Relaxed structures: ScRu2CoGa4

In ScRu2CoGa4, one Co atom in 4 was replaced by Fe or Ir. All runs used one cell of 32 atoms, in which the atoms and the lattice relaxed.

ScRu2CoGa4 (R-3m), relaxed in HSE06:
{"group": "R-3m", "cell": {"a": 4.242, "c": 21.595}, "sites": [["Co", "3b", 0, 0, 0.5], ["Ga", "6c", 0, 0, 0.1318], ["Ga", "6c", 0, 0, 0.3871], ["Ru", "6c", 0, 0, 0.2483], ["Sc", "3a", 0, 0, 0]]}

Fe substituting for Co in ScRu2CoGa4 (R-3m), 1 in 4, relaxed in r2SCAN:
{"group": "R-3m", "cell": {"a": 8.501, "c": 21.585}, "sites": [["Co", "9e", 0, 0.5, 0], ["Fe", "3a", 0, 0, 0], ["Ga", "6c", 0, 0, 0.1128], ["Ga", "6c", 0, 0, 0.3684], ["Ga", "18h", 0, 0.5, 0.8868], ["Ga", "18h", 0.0018, 0.5009, 0.6323], ["Ru", "6c", 0, 0, 0.2514], ["Ru", "18h", 0.0006, 0.5003, 0.25], ["Sc", "3b", 0, 0, 0.5], ["Sc", "9d", 0, 0.5, 0.5]]}

Fe substituting for Co in ScRu2CoGa4 (R-3m), 1 in 4, relaxed in PBEsol:
{"group": "R-3m", "cell": {"a": 8.479, "c": 21.4}, "sites": [["Co", "9d", 0, 0.5, 0.5], ["Fe", "3b", 0, 0, 0.5], ["Ga", "6c", 0, 0, 0.1316], ["Ga", "6c", 0, 0, 0.3858], ["Ga", "18h", 0.0002, 0.5001, 0.6144], ["Ga", "18h", 0.0013, 0.5007, 0.1322], ["Ru", "6c", 0, 0, 0.2496], ["Ru", "18h", 0.0002, 0.5001, 0.7493], ["Sc", "3a", 0, 0, 0], ["Sc", "9e", 0, 0.5, 0]]}

Fe substituting for Co in ScRu2CoGa4 (R-3m), 1 in 4, relaxed in HSE06:
{"group": "R-3m", "cell": {"a": 8.51, "c": 21.454}, "sites": [["Co", "9d", 0, 0.5, 0.5], ["Fe", "3b", 0, 0, 0.5], ["Ga", "6c", 0, 0, 0.1316], ["Ga", "6c", 0, 0, 0.3872], ["Ga", "18h", 0.0003, 0.5001, 0.3865], ["Ga", "18h", 0.0026, 0.5013, 0.1321], ["Ru", "6c", 0, 0, 0.2484], ["Ru", "18h", 0.0016, 0.5008, 0.7503], ["Sc", "3a", 0, 0, 0], ["Sc", "9e", 0, 0.5, 0]]}

Ir substituting for Co in ScRu2CoGa4 (R-3m), 1 in 4, relaxed in r2SCAN:
{"group": "R-3m", "cell": {"a": 8.515, "c": 21.716}, "sites": [["Co", "9d", 0, 0.5, 0.5], ["Ga", "6c", 0, 0, 0.1313], ["Ga", "6c", 0, 0, 0.3831], ["Ga", "18h", 0.0014, 0.5007, 0.6129], ["Ga", "18h", 0.0062, 0.5031, 0.8681], ["Ir", "3b", 0, 0, 0.5], ["Ru", "6c", 0, 0, 0.2491], ["Ru", "18h", 0.0008, 0.5004, 0.2496], ["Sc", "3a", 0, 0, 0], ["Sc", "9e", 0, 0.5, 0]]}

Ir substituting for Co in ScRu2CoGa4 (R-3m), 1 in 4, relaxed in PBEsol:
{"group": "R-3m", "cell": {"a": 8.498, "c": 21.489}, "sites": [["Co", "9e", 0, 0.5, 0], ["Ga", "6c", 0, 0, 0.1182], ["Ga", "6c", 0, 0, 0.3688], ["Ga", "18h", 0.0014, 0.5007, 0.1143], ["Ga", "18h", 0.0064, 0.5032, 0.3682], ["Ir", "3a", 0, 0, 0], ["Ru", "6c", 0, 0, 0.25], ["Ru", "18h", 0.0012, 0.5006, 0.7504], ["Sc", "3b", 0, 0, 0.5], ["Sc", "9d", 0, 0.5, 0.5]]}

Ir substituting for Co in ScRu2CoGa4 (R-3m), 1 in 4, relaxed in HSE06:
{"group": "R-3m", "cell": {"a": 8.51, "c": 21.641}, "sites": [["Co", "9e", 0, 0.5, 0], ["Ga", "6c", 0, 0, 0.1169], ["Ga", "6c", 0, 0, 0.369], ["Ga", "18h", 0.0012, 0.5006, 0.113], ["Ga", "18h", 0.0057, 0.5028, 0.3681], ["Ir", "3a", 0, 0, 0], ["Ru", "6c", 0, 0, 0.2518], ["Ru", "18h", 0.0004, 0.5002, 0.7493], ["Sc", "3b", 0, 0, 0.5], ["Sc", "9d", 0, 0.5, 0.5]]}
